Relaxed structures: BaPtAl6

In BaPtAl6, a fraction x of the Ba atoms was replaced by Sr. Every composition used one cell of 16 atoms with 2 of these sites, and the atoms and the lattice relaxed.

BaPtAl6 (P4/mmm), relaxed in PBEsol (GPAW):
{"group": "P4/mmm", "cell": {"a": 4.379, "c": 8.507}, "sites": [["Al", "2h", 0.5, 0.5, 0.1541], ["Al", "4i", 0, 0.5, 0.3384], ["Ba", "1a", 0, 0, 0], ["Pt", "1b", 0, 0, 0.5]]}

BaSrPt2Al12 (I4/mmm), relaxed in PBEsol (GPAW):
{"group": "I4/mmm", "cell": {"a": 6.146, "c": 17.016}, "sites": [["Al", "8g", 0, 0.5, 0.0763], ["Al", "16m", 0.2497, 0.2497, 0.1687], ["Ba", "2b", 0, 0, 0.5], ["Pt", "4e", 0, 0, 0.2501], ["Sr", "2a", 0, 0, 0]]}
